Relaxed structures: GaS

In GaS, one Ga atom in 14 was replaced by Ge, Cd or Hg. All runs used one cell of 28 atoms, in which the atoms and the lattice relaxed.

Ge substituting for Ga in GaS (R-3m), 1 in 14, spin-polarized, relaxed in r2SCAN+D3(BJ):
{"group": "R3", "cell": {"a": 9.542, "c": 23.233}, "sites": [["Ga", "3a", 0, 0, 0.198], ["Ga", "9b", 0.0447, 0.2365, 0.7576], ["Ga", "9b", 0.0468, 0.2383, 0.8622], ["Ga", "9b", 0.1425, 0.7127, 0.0908], ["Ga", "9b", 0.1426, 0.714, 0.1955], ["Ge", "3a", 0, 0, 0.0858], ["S", "3a", 0, 0, 0.3789], ["S", "3a", 0, 0, 0.9073], ["S", "9b", 0.0471, 0.2373, 0.5743], ["S", "9b", 0.0509, 0.2519, 0.0424], ["S", "9b", 0.1403, 0.7153, 0.9085], ["S", "9b", 0.1415, 0.7112, 0.3788]]}

Ge substituting for Ga in GaS (R-3m), 1 in 14, spin-polarized, relaxed in rVV10:
{"group": "R3", "cell": {"a": 9.739, "c": 23.249}, "sites": [["Ga", "3a", 0, 0, 0.7999], ["Ga", "9b", 0.0462, 0.8089, 0.5768], ["Ga", "9b", 0.0472, 0.8089, 0.4703], ["Ga", "9b", 0.142, 0.4281, 0.8036], ["Ga", "9b", 0.142, 0.4298, 0.9101], ["Ge", "3a", 0, 0, 0.9149], ["S", "3a", 0, 0, 0.0915], ["S", "3a", 0, 0, 0.6227], ["S", "9b", 0.0454, 0.8087, 0.2897], ["S", "9b", 0.049, 0.8053, 0.7559], ["S", "9b", 0.1338, 0.4167, 0.6262], ["S", "9b", 0.143, 0.4295, 0.091]]}

Cd substituting for Ga in GaS (R-3m), 1 in 14, relaxed in r2SCAN+D3(BJ):
{"group": "R3", "cell": {"a": 9.601, "c": 22.837}, "sites": [["Cd", "3a", 0, 0, 0.5153], ["Ga", "3a", 0, 0, 0.6281], ["Ga", "9b", 0.0412, 0.2369, 0.1848], ["Ga", "9b", 0.0457, 0.2375, 0.2914], ["Ga", "9b", 0.1428, 0.7138, 0.6247], ["Ga", "9b", 0.1436, 0.7146, 0.518], ["S", "3a", 0, 0, 0.337], ["S", "3a", 0, 0, 0.8073], ["S", "9b", 0.047, 0.2371, 0.004], ["S", "9b", 0.0529, 0.2598, 0.4696], ["S", "9b", 0.1386, 0.7072, 0.8073], ["S", "9b", 0.1407, 0.7157, 0.3378]]}

Cd substituting for Ga in GaS (R-3m), 1 in 14, relaxed in rVV10:
{"group": "R3", "cell": {"a": 9.794, "c": 22.909}, "sites": [["Cd", "3a", 0, 0, 0.9154], ["Ga", "3a", 0, 0, 0.8011], ["Ga", "9b", 0.0472, 0.809, 0.4696], ["Ga", "9b", 0.0482, 0.8103, 0.5778], ["Ga", "9b", 0.1377, 0.4296, 0.9112], ["Ga", "9b", 0.1417, 0.4287, 0.803], ["S", "3a", 0, 0, 0.0902], ["S", "3a", 0, 0, 0.6223], ["S", "9b", 0.0407, 0.8053, 0.2893], ["S", "9b", 0.0489, 0.8076, 0.7558], ["S", "9b", 0.126, 0.4064, 0.6272], ["S", "9b", 0.1432, 0.4295, 0.0898]]}

Hg substituting for Ga in GaS (R-3m), 1 in 14, relaxed in r2SCAN+D3(BJ):
{"group": "R3", "cell": {"a": 9.592, "c": 22.838}, "sites": [["Ga", "3a", 0, 0, 0.2048], ["Ga", "9b", 0.0424, 0.2391, 0.7552], ["Ga", "9b", 0.0459, 0.2381, 0.8619], ["Ga", "9b", 0.1429, 0.7145, 0.1953], ["Ga", "9b", 0.1434, 0.7165, 0.0885], ["Hg", "3a", 0, 0, 0.0963], ["S", "3a", 0, 0, 0.3786], ["S", "3a", 0, 0, 0.9072], ["S", "9b", 0.0473, 0.2372, 0.5747], ["S", "9b", 0.0519, 0.256, 0.0402], ["S", "9b", 0.139, 0.7162, 0.9102], ["S", "9b", 0.1391, 0.7078, 0.3783]]}

Hg substituting for Ga in GaS (R-3m), 1 in 14, relaxed in rVV10:
{"group": "R3", "cell": {"a": 9.787, "c": 22.93}, "sites": [["Ga", "3a", 0, 0, 0.6341], ["Ga", "9b", 0.0423, 0.2391, 0.183], ["Ga", "9b", 0.0461, 0.2381, 0.2912], ["Ga", "9b", 0.1428, 0.7147, 0.6247], ["Ga", "9b", 0.1434, 0.7169, 0.5164], ["Hg", "3a", 0, 0, 0.5236], ["S", "3a", 0, 0, 0.3371], ["S", "3a", 0, 0, 0.8063], ["S", "9b", 0.0475, 0.2373, 0.0046], ["S", "9b", 0.052, 0.257, 0.4672], ["S", "9b", 0.1389, 0.7076, 0.8056], ["S", "9b", 0.1391, 0.7163, 0.3404]]}
